Computed properties of ZrGe2Si3N8 (C2)

ZrGe2Si3N8 was derived from Ge3Si3N8 (C2; itself made from Si3N4 by substitution) by replacing 33.3% of the Ge by Sn in an ordered pattern, then replacing Sn by Zr.

Method
PBEsol: plane-wave DFT (VASP), gave the structure
HSE06@PBE: hybrid DFT (GPAW), at the PBEsol geometry
SevenNet-0: machine-learned potential, relaxed for itself

Computing times, on virtual CPUs of a shared Intel Xeon server
Method | k-points | One run
PBEsol (VASP) | 5×5×5 | not given
HSE06@PBE (GPAW) | 3×3×3 | 3.4 min on 4 CPUs
SevenNet-0 | n/a | under 1 s on 1 CPU
One run is the wall time to compute the 14-atom cell from scratch, at fixed geometry with those k-points, plus any analysis of its bands, orbitals and charges, which differs between methods.

Properties
Property | Method and value
Band gap (eV) | PBEsol gives 1.84, HSE06@PBE gives 3.23
Formation energy (eV/atom) | PBEsol gives −0.804, SevenNet-0 gives −0.684
Volume per atom (Å³) | PBEsol gives 10.96, SevenNet-0 gives 11.30
Mean static permittivity | PBEsol gives 13.6
Bulk modulus (GPa) | PBEsol gives 187, SevenNet-0 gives 163
Harmonic-mean electron mass (m_e) | PBEsol gives 0.452

In PBEsol the gap is nearly direct; the valence edge is mainly N p.

Stability
At 0 K, PBEsol finds no imaginary vibration at the zone centre.

Structure
The crystal is monoclinic (C2). Its primitive cell in extended XYZ format, in Å:
14
Lattice="4.8299 -3.338 -0.1897 4.8299 3.338 -0.1897 -5.0189 0 4.9561" pbc="T T T"
N 3.615 -3.051 1.244
N -1.411 1.456 4.009
N 3.22 1.678 3.57
N 6.052 1.456 0.568
N 1.026 -3.051 3.333
N 1.145 -0.208 3.214
N 1.421 1.678 1.007
N 3.496 -0.208 1.363
Si 1.737 -1.658 4.02
Si 2.32 0.765 2.288
Si 2.904 -1.658 0.557
Zr 4.83 2.861 -0.19
Ge 5.412 -0.029 1.427
Ge -0.771 -0.029 3.15